Computed properties of CdPbZr6 (P4/nmm)

CdPbZr6 was derived from MgZr3 (I4/mmm) by replacing Mg by Cd, then making a 2 + 2 superlattice of Cd and Pb (001) planes.

How was it computed?
We optimised the atoms and lattice with plane-wave r2SCAN in VASP, keeping the symmetry. We then ran BLYP (VASP) on the result. For comparison we relaxed it with PBEsol (GPAW) and the machine-learned potential PET-MAD-S 1.6.

Computing times, on virtual CPUs of a shared Intel Xeon server
Method | k-points | One run
r2SCAN (VASP) | 7×7×2 | not given
r2SCAN (GPAW) | 7×7×2 | 38 min on 8 CPUs
PBEsol (GPAW) | 7×7×2 | 5 min on 8 CPUs
BLYP (VASP) | 7×7×2 | not given
MS1 (VASP) | 7×7×2 | not given
PET-MAD-S 1.6 | n/a | under 1 s on 1 CPU
One run is the wall time to compute the 16-atom cell from scratch, at fixed geometry with those k-points, plus any analysis of its bands, orbitals and charges, which differs between methods.

The density of states is a broadened average over interpolated bands, and can be 20% or more from the value at the Fermi level itself.

Where are the atoms?
Tetragonal, P4/nmm (No. 129, origin choice 1), with a = 4.369 Å, c = 18.993 Å
Pb 2c (0, 1/2, 0.3727)
Cd 2c (1/2, 0, 0.1231)
Zr 2c (1/2, 0, 0.3723), 2c (0, 1/2, 0.1224), 2b (0, 0, 1/2), 2a (0, 0, 0), 4f (0, 0, 0.2445)

What does the calculation predict?
Property | Method and value
Formation energy (eV/atom) | r2SCAN gives −0.152, PBEsol gives −0.164, PET-MAD-S 1.6 gives −0.155
Volume per atom (Å³) | r2SCAN gives 22.66, PBEsol gives 21.68, PET-MAD-S 1.6 gives 22.60
Bulk modulus (GPa) | PET-MAD-S 1.6 gives 86
Density of states within 0.4 eV of E_F (states/eV per atom) | r2SCAN gives 0.92, PBEsol gives 0.99, BLYP gives 1.06

It has no band gap in r2SCAN, and the states at the Fermi level are mainly Zr d.

What is known of its stability?
At 0 K, PET-MAD-S 1.6 finds no imaginary vibration in a supercell of 64 atoms.